Relaxed structures: CaSn2S3

In CaSn2S3, one Sn atom in 10 was replaced by Al, In or Bi. All runs used one cell of 30 atoms, in which the atoms and the lattice relaxed.

CaSn2S3 (I4/mmm), relaxed in r2SCAN (our DFT code):
{"group": "I4/mmm", "cell": {"a": 4.086, "c": 17.422}, "sites": [["Ca", "2a", 0, 0, 0], ["S", "2b", 0, 0, 0.5], ["S", "4e", 0, 0, 0.1626], ["Sn", "4e", 0, 0, 0.3356]]}

CaSn2S3 (I4/mmm), relaxed in r2SCAN+SOC (our DFT code):
{"group": "I4/mmm", "cell": {"a": 4.085, "c": 17.423}, "sites": [["Ca", "2a", 0, 0, 0], ["S", "2b", 0, 0, 0.5], ["S", "4e", 0, 0, 0.1626], ["Sn", "4e", 0, 0, 0.3357]]}

CaSn2S3 (I4/mmm), relaxed in optB88-vdW (CP2K):
{"group": "I4/mmm", "cell": {"a": 4.143, "c": 17.664}, "sites": [["Ca", "2a", 0, 0, 0], ["S", "2b", 0, 0, 0.5], ["S", "4e", 0, 0, 0.1607], ["Sn", "4e", 0, 0, 0.3357]]}

Al substituting for Sn in CaSn2S3 (I4/mmm), 1 in 10, relaxed in r2SCAN (our DFT code):
{"group": "I4", "cell": {"a": 9.107, "c": 17.364}, "sites": [["Al", "2a", 0, 0, 0.8391], ["Ca", "2a", 0, 0, 0.2043], ["Ca", "8c", 0.1031, 0.7015, 0.7007], ["S", "2a", 0, 0, 0.0437], ["S", "2a", 0, 0, 0.3677], ["S", "2a", 0, 0, 0.7035], ["S", "8c", 0.0976, 0.6976, 0.1977], ["S", "8c", 0.1062, 0.7041, 0.5369], ["S", "8c", 0.118, 0.7691, 0.8607], ["Sn", "2a", 0, 0, 0.5276], ["Sn", "8c", 0.1001, 0.7075, 0.0376], ["Sn", "8c", 0.101, 0.6847, 0.3701]]}

Al substituting for Sn in CaSn2S3 (I4/mmm), 1 in 10, relaxed in PBEsol (our DFT code):
{"group": "I4", "cell": {"a": 8.984, "c": 17.126}, "sites": [["Al", "2a", 0, 0, 0.8449], ["Ca", "2a", 0, 0, 0.2019], ["Ca", "8c", 0.1025, 0.7014, 0.701], ["S", "2a", 0, 0, 0.0388], ["S", "2a", 0, 0, 0.367], ["S", "2a", 0, 0, 0.7057], ["S", "8c", 0.0979, 0.6979, 0.1997], ["S", "8c", 0.1025, 0.7018, 0.5367], ["S", "8c", 0.1142, 0.7617, 0.863], ["Sn", "2a", 0, 0, 0.5298], ["Sn", "8c", 0.0966, 0.6854, 0.3677], ["Sn", "8c", 0.0997, 0.7057, 0.035]]}

Al substituting for Sn in CaSn2S3 (I4/mmm), 1 in 10, relaxed in r2SCAN+SOC (our DFT code):
{"group": "I4", "cell": {"a": 9.106, "c": 17.374}, "sites": [["Al", "2a", 0, 0, 0.8389], ["Ca", "2a", 0, 0, 0.2043], ["Ca", "8c", 0.1031, 0.7015, 0.7006], ["S", "2a", 0, 0, 0.0438], ["S", "2a", 0, 0, 0.3677], ["S", "2a", 0, 0, 0.7034], ["S", "8c", 0.0977, 0.6976, 0.1975], ["S", "8c", 0.1064, 0.7042, 0.5368], ["S", "8c", 0.1174, 0.7688, 0.8605], ["Sn", "2a", 0, 0, 0.5275], ["Sn", "8c", 0.0999, 0.7075, 0.0379], ["Sn", "8c", 0.1018, 0.6848, 0.3703]]}

Al substituting for Sn in CaSn2S3 (I4/mmm), 1 in 10, relaxed in optB88-vdW (CP2K):
{"group": "I4", "cell": {"a": 9.198, "c": 17.63}, "sites": [["Al", "2a", 0, 0, 0.8397], ["Ca", "2a", 0, 0, 0.2035], ["Ca", "8c", 0.1031, 0.7018, 0.7004], ["S", "2a", 0, 0, 0.0449], ["S", "2a", 0, 0, 0.3653], ["S", "2a", 0, 0, 0.7052], ["S", "8c", 0.0972, 0.6973, 0.2005], ["S", "8c", 0.1026, 0.7019, 0.5399], ["S", "8c", 0.1124, 0.7659, 0.8602], ["Sn", "2a", 0, 0, 0.5284], ["Sn", "8c", 0.0991, 0.706, 0.0357], ["Sn", "8c", 0.0995, 0.6864, 0.3665]]}

In substituting for Sn in CaSn2S3 (I4/mmm), 1 in 10, relaxed in r2SCAN (our DFT code):
{"group": "I4", "cell": {"a": 9.105, "c": 17.434}, "sites": [["Ca", "2a", 0, 0, 0.1989], ["Ca", "8c", 0.1001, 0.7007, 0.7003], ["In", "2a", 0, 0, 0.8661], ["S", "2a", 0, 0, 0.0358], ["S", "2a", 0, 0, 0.3604], ["S", "2a", 0, 0, 0.697], ["S", "8c", 0.0999, 0.6997, 0.2005], ["S", "8c", 0.1002, 0.7, 0.5371], ["S", "8c", 0.1015, 0.7039, 0.8636], ["Sn", "2a", 0, 0, 0.5386], ["Sn", "8c", 0.0981, 0.7005, 0.3643], ["Sn", "8c", 0.1, 0.7002, 0.0351]]}

In substituting for Sn in CaSn2S3 (I4/mmm), 1 in 10, relaxed in PBEsol (our DFT code):
{"group": "I4", "cell": {"a": 9.012, "c": 17.223}, "sites": [["Ca", "2a", 0, 0, 0.1997], ["Ca", "8c", 0.1, 0.7007, 0.7001], ["In", "2a", 0, 0, 0.8654], ["S", "2a", 0, 0, 0.0359], ["S", "2a", 0, 0, 0.3627], ["S", "2a", 0, 0, 0.6979], ["S", "8c", 0.0999, 0.6998, 0.2002], ["S", "8c", 0.1, 0.7001, 0.5357], ["S", "8c", 0.1011, 0.7028, 0.8643], ["Sn", "2a", 0, 0, 0.5368], ["Sn", "8c", 0.0977, 0.6995, 0.3652], ["Sn", "8c", 0.0998, 0.7008, 0.0349]]}

In substituting for Sn in CaSn2S3 (I4/mmm), 1 in 10, relaxed in r2SCAN+SOC (our DFT code):
{"group": "I4", "cell": {"a": 9.102, "c": 17.434}, "sites": [["Ca", "2a", 0, 0, 0.1987], ["Ca", "8c", 0.1001, 0.7007, 0.7003], ["In", "2a", 0, 0, 0.8663], ["S", "2a", 0, 0, 0.0355], ["S", "2a", 0, 0, 0.3602], ["S", "2a", 0, 0, 0.6971], ["S", "8c", 0.0999, 0.6997, 0.2005], ["S", "8c", 0.1003, 0.7, 0.5371], ["S", "8c", 0.1019, 0.7053, 0.8636], ["Sn", "2a", 0, 0, 0.5388], ["Sn", "8c", 0.0988, 0.7008, 0.3642], ["Sn", "8c", 0.1001, 0.7, 0.0351]]}

In substituting for Sn in CaSn2S3 (I4/mmm), 1 in 10, relaxed in optB88-vdW (CP2K):
{"group": "I4", "cell": {"a": 9.23, "c": 17.668}, "sites": [["Ca", "2a", 0, 0, 0.1991], ["Ca", "8c", 0.1001, 0.701, 0.7002], ["In", "2a", 0, 0, 0.8651], ["S", "2a", 0, 0, 0.0379], ["S", "2a", 0, 0, 0.3592], ["S", "2a", 0, 0, 0.6979], ["S", "8c", 0.0997, 0.6997, 0.2003], ["S", "8c", 0.1001, 0.6998, 0.5389], ["S", "8c", 0.1011, 0.7048, 0.8616], ["Sn", "2a", 0, 0, 0.5379], ["Sn", "8c", 0.0978, 0.6998, 0.3644], ["Sn", "8c", 0.0998, 0.7006, 0.0353]]}

Bi substituting for Sn in CaSn2S3 (I4/mmm), 1 in 10, relaxed in r2SCAN (our DFT code):
{"group": "I4", "cell": {"a": 9.164, "c": 17.391}, "sites": [["Bi", "2a", 0, 0, 0.8643], ["Ca", "2a", 0, 0, 0.1998], ["Ca", "8c", 0.1005, 0.6993, 0.6995], ["S", "2a", 0, 0, 0.0359], ["S", "2a", 0, 0, 0.3647], ["S", "2a", 0, 0, 0.7034], ["S", "8c", 0.0999, 0.7003, 0.1996], ["S", "8c", 0.1007, 0.7013, 0.5371], ["S", "8c", 0.1036, 0.7048, 0.8621], ["Sn", "2a", 0, 0, 0.5319], ["Sn", "8c", 0.1012, 0.6985, 0.0366], ["Sn", "8c", 0.1023, 0.7003, 0.3651]]}

Bi substituting for Sn in CaSn2S3 (I4/mmm), 1 in 10, relaxed in PBEsol (our DFT code):
{"group": "I4", "cell": {"a": 9.061, "c": 17.184}, "sites": [["Bi", "2a", 0, 0, 0.8653], ["Ca", "2a", 0, 0, 0.1997], ["Ca", "8c", 0.1005, 0.6991, 0.6996], ["S", "2a", 0, 0, 0.0343], ["S", "2a", 0, 0, 0.3647], ["S", "2a", 0, 0, 0.702], ["S", "8c", 0.0999, 0.7004, 0.2], ["S", "8c", 0.1003, 0.7007, 0.5363], ["S", "8c", 0.1021, 0.702, 0.8634], ["Sn", "2a", 0, 0, 0.5328], ["Sn", "8c", 0.1005, 0.7003, 0.3654], ["Sn", "8c", 0.1007, 0.6981, 0.0357]]}

Bi substituting for Sn in CaSn2S3 (I4/mmm), 1 in 10, relaxed in r2SCAN+SOC (our DFT code):
{"group": "I4", "cell": {"a": 9.152, "c": 17.454}, "sites": [["Bi", "2a", 0, 0, 0.8652], ["Ca", "2a", 0, 0, 0.2005], ["Ca", "8c", 0.1001, 0.6994, 0.6998], ["S", "2a", 0, 0, 0.0389], ["S", "2a", 0, 0, 0.3623], ["S", "2a", 0, 0, 0.6967], ["S", "8c", 0.0991, 0.6997, 0.5375], ["S", "8c", 0.1002, 0.6999, 0.1994], ["S", "8c", 0.1006, 0.6917, 0.8621], ["Sn", "2a", 0, 0, 0.5358], ["Sn", "8c", 0.0962, 0.6996, 0.3645], ["Sn", "8c", 0.0999, 0.699, 0.0368]]}

Bi substituting for Sn in CaSn2S3 (I4/mmm), 1 in 10, relaxed in optB88-vdW (CP2K):
{"group": "I4", "cell": {"a": 9.288, "c": 17.651}, "sites": [["Bi", "2a", 0, 0, 0.8642], ["Ca", "2a", 0, 0, 0.1994], ["Ca", "8c", 0.1008, 0.6992, 0.6996], ["S", "2a", 0, 0, 0.0366], ["S", "2a", 0, 0, 0.3616], ["S", "2a", 0, 0, 0.7026], ["S", "8c", 0.0996, 0.7003, 0.2], ["S", "8c", 0.1003, 0.7009, 0.5394], ["S", "8c", 0.1023, 0.7052, 0.8606], ["Sn", "2a", 0, 0, 0.5334], ["Sn", "8c", 0.1005, 0.6982, 0.0362], ["Sn", "8c", 0.1011, 0.7009, 0.3646]]}
